Crystal record: Hf2W2CN3 (P-6m2)

Hf2W2CN3 was derived from Hf2Mo2CN3 (P-6m2; itself made from MoN by substitution) by replacing Mo by W.

Method
We optimised the atoms and lattice with plane-wave PBEsol in VASP, keeping the symmetry. For comparison we relaxed it with the machine-learned potential PET-OMat-S.

Computing times, on virtual CPUs of a shared server
Method | k-points | One run
PBEsol (VASP) | 16×16×4 | 3.1 min on 1 CPU
LAK (VASP) | 16×16×4 | 4.5 min on 4 CPUs
PET-OMat-S | n/a | under 1 s on 1 CPU
One run is the wall time to compute the 8-atom cell from scratch, at fixed geometry with those k-points, plus any analysis of its bands, orbitals and charges, which differs between methods.

A machine-learned potential finds that this structure, once disturbed, distorts and gains at least 6 meV per atom. The density of states is a broadened average over interpolated bands, and can be 20% or more from the value at the Fermi level itself. The formation energy's elemental references include diamond-cubic C.

Structure
The crystal is hexagonal (P-6m2). Its primitive cell in extended XYZ format, in Å:
8
Lattice="1.4783 0 2.5604 1.4783 0 -2.5604 0 11.4985 0" pbc="T T T"
C 0 0 0
N 1.478 8.703 -0.853
N 1.478 2.796 -0.853
N 0 5.749 0
W 1.478 10.107 0.853
W 1.478 1.391 0.853
Hf 1.478 7.207 0.853
Hf 1.478 4.292 0.853

Properties
Property | PBEsol | PET-OMat-S
Formation energy (eV/atom) | −0.861 | −0.724
Volume per atom (Å³) | 10.88 | 11.23
Bulk modulus (GPa) | n/a | 288
Density of states at E_F (states/eV per atom) | 0.45 | n/a

It has no band gap in PBEsol, and the states at the Fermi level are mainly W d and Hf d.

Stability
At 0 K, PET-OMat-S finds it unstable, with imaginary vibration in a supercell of 32 atoms (down to 96i cm⁻¹).